Relaxed structures: In2AlP2As

In In2AlP2As, every As atom was replaced by N or Sb. Each began in the structure of In2AlP2As, and the atoms and the lattice relaxed within its symmetry.

In2AlP2As (P3m1), relaxed in r2SCAN:
{"group": "P3m1", "cell": {"a": 4.124, "c": 10.089}, "sites": [["Al", "1b", "1/3", "2/3", 0.3279], ["As", "1c", "2/3", "1/3", 0.4033], ["In", "1a", 0, 0, 0.006], ["In", "1c", "2/3", "1/3", 0.6655], ["P", "1a", 0, 0, 0.7534], ["P", "1b", "1/3", "2/3", 0.0939]]}

In2AlP2N (P3m1), unstable to distortion according to a learned potential, relaxed in r2SCAN:
{"group": "P3m1", "cell": {"a": 3.821, "c": 9.644}, "sites": [["Al", "1b", "1/3", "2/3", 0.3564], ["In", "1a", 0, 0, 0.0031], ["In", "1c", "2/3", "1/3", 0.6298], ["N", "1c", "2/3", "1/3", 0.4031], ["P", "1a", 0, 0, 0.7429], ["P", "1b", "1/3", "2/3", 0.1147]]}

In2AlP2N (P3m1), unstable to distortion according to a learned potential, relaxed in PBEsol:
{"group": "P3m1", "cell": {"a": 3.797, "c": 9.645}, "sites": [["Al", "1b", "1/3", "2/3", 0.3584], ["In", "1a", 0, 0, 0.0023], ["In", "1c", "2/3", "1/3", 0.6282], ["N", "1c", "2/3", "1/3", 0.4024], ["P", "1a", 0, 0, 0.7433], ["P", "1b", "1/3", "2/3", 0.1154]]}

In2AlP2Sb (P3m1), relaxed in r2SCAN:
{"group": "P3m1", "cell": {"a": 4.243, "c": 10.35}, "sites": [["Al", "1b", "1/3", "2/3", 0.3141], ["In", "1a", 0, 0, 0.0061], ["In", "1c", "2/3", "1/3", 0.6789], ["P", "1a", 0, 0, 0.759], ["P", "1b", "1/3", "2/3", 0.0859], ["Sb", "1c", "2/3", "1/3", 0.406]]}

In2AlP2Sb (P3m1), relaxed in PBEsol:
{"group": "P3m1", "cell": {"a": 4.224, "c": 10.305}, "sites": [["Al", "1b", "1/3", "2/3", 0.3141], ["In", "1a", 0, 0, 0.006], ["In", "1c", "2/3", "1/3", 0.6793], ["P", "1a", 0, 0, 0.7588], ["P", "1b", "1/3", "2/3", 0.0851], ["Sb", "1c", "2/3", "1/3", 0.4066]]}

In2AlP2Sb (P3m1), held on the lattice of In2AlP2As, relaxed in r2SCAN:
{"group": "P3m1", "cell": {"a": 4.124, "c": 10.089}, "sites": [["Al", "1b", "1/3", "2/3", 0.3141], ["In", "1a", 0, 0, 0.006], ["In", "1c", "2/3", "1/3", 0.6789], ["P", "1a", 0, 0, 0.7586], ["P", "1b", "1/3", "2/3", 0.0853], ["Sb", "1c", "2/3", "1/3", 0.4072]]}

In2AlP2Sb (P3m1), held on the lattice of In2AlP2As, relaxed in PBEsol:
{"group": "P3m1", "cell": {"a": 4.111, "c": 10.046}, "sites": [["Al", "1b", "1/3", "2/3", 0.3141], ["In", "1a", 0, 0, 0.0059], ["In", "1c", "2/3", "1/3", 0.6793], ["P", "1a", 0, 0, 0.7585], ["P", "1b", "1/3", "2/3", 0.0844], ["Sb", "1c", "2/3", "1/3", 0.4078]]}
